Relaxed structures: TiTa2VC3

One point defect at a time was put into TiTa2VC3: V-on-Ta antisite (site 2 of 2); Ta interstitial. The perfect cell has 28 atoms. Its lattice was held, and the atoms relaxed.

A neutral V-on-Ta antisite (site 2 of 2) in TiTa2VC3 (R3m), 28-atom cell, relaxed in r2SCAN:
{"group": "R3m", "cell": {"a": 6.14, "c": 29.7}, "sites": [["C", "3a", 0, 0, 0.0849], ["C", "3a", 0, 0, 0.5081], ["C", "3a", 0, 0, 0.9929], ["C", "9b", 0.0017, 0.5009, 0.993], ["C", "9b", 0.0046, 0.5023, 0.507], ["C", "9b", 0.17, 0.34, 0.4193], ["Ta", "3a", 0, 0, 0.3721], ["Ta", "9b", 0.0017, 0.5009, 0.3736], ["Ta", "9b", 0.1672, 0.3343, 0.1282], ["Ti", "3a", 0, 0, 0.6232], ["Ti", "9b", 0.0016, 0.5008, 0.6226], ["V", "3a", 0, 0, 0.2067], ["V", "3a", 0, 0, 0.7995], ["V", "9b", 0.1681, 0.3362, 0.5405]]}

A neutral V-on-Ta antisite (site 2 of 2) in TiTa2VC3 (R3m), 28-atom cell, relaxed in PBEsol:
{"group": "R3m", "cell": {"a": 6.108, "c": 29.469}, "sites": [["C", "3a", 0, 0, 0.0071], ["C", "3a", 0, 0, 0.4917], ["C", "3a", 0, 0, 0.9153], ["C", "9b", 0.0078, 0.5039, 0.9141], ["C", "9b", 0.1674, 0.3348, 0.3404], ["C", "9b", 0.1692, 0.3383, 0.8262], ["Ta", "3a", 0, 0, 0.6276], ["Ta", "9b", 0.0009, 0.5004, 0.2047], ["Ta", "9b", 0.1674, 0.3348, 0.9601], ["Ti", "3a", 0, 0, 0.3771], ["Ti", "9b", 0.1672, 0.3344, 0.7109], ["V", "3a", 0, 0, 0.2013], ["V", "3a", 0, 0, 0.793], ["V", "9b", 0.0032, 0.5016, 0.7926]]}

A neutral Ta interstitial in TiTa2VC3 (R3m), 28-atom cell, relaxed in r2SCAN:
{"group": "R3m", "cell": {"a": 6.14, "c": 29.7}, "sites": [["C", "3a", 0, 0, 0.0833], ["C", "3a", 0, 0, 0.4968], ["C", "3a", 0, 0, 0.9897], ["C", "9b", 0.0034, 0.5017, 0.5108], ["C", "9b", 0.1685, 0.3371, 0.419], ["C", "9b", 0.17, 0.34, 0.3287], ["Ta", "3a", 0, 0, 0.3743], ["Ta", "3a", 0, 0, 0.7989], ["Ta", "3a", 0, 0, 0.905], ["Ta", "9b", 0.0075, 0.5037, 0.7942], ["Ta", "9b", 0.1668, 0.3337, 0.7064], ["Ti", "3a", 0, 0, 0.6237], ["Ti", "9b", 0.1792, 0.3584, 0.9597], ["V", "3a", 0, 0, 0.208], ["V", "9b", 0.0623, 0.5311, 0.2065]]}

A neutral Ta interstitial in TiTa2VC3 (R3m), 28-atom cell, relaxed in PBEsol:
{"group": "R3m", "cell": {"a": 6.108, "c": 29.469}, "sites": [["C", "3a", 0, 0, 0.0104], ["C", "3a", 0, 0, 0.5032], ["C", "3a", 0, 0, 0.9168], ["C", "9b", 0.0038, 0.5019, 0.9145], ["C", "9b", 0.0064, 0.5032, 0.0047], ["C", "9b", 0.1688, 0.3376, 0.8221], ["Ta", "3a", 0, 0, 0.0949], ["Ta", "3a", 0, 0, 0.2014], ["Ta", "3a", 0, 0, 0.6257], ["Ta", "9b", 0.0009, 0.5005, 0.627], ["Ta", "9b", 0.1709, 0.3417, 0.5389], ["Ti", "3a", 0, 0, 0.3764], ["Ti", "9b", 0.0257, 0.5128, 0.3739], ["V", "3a", 0, 0, 0.7915], ["V", "9b", 0.1976, 0.3952, 0.1269]]}
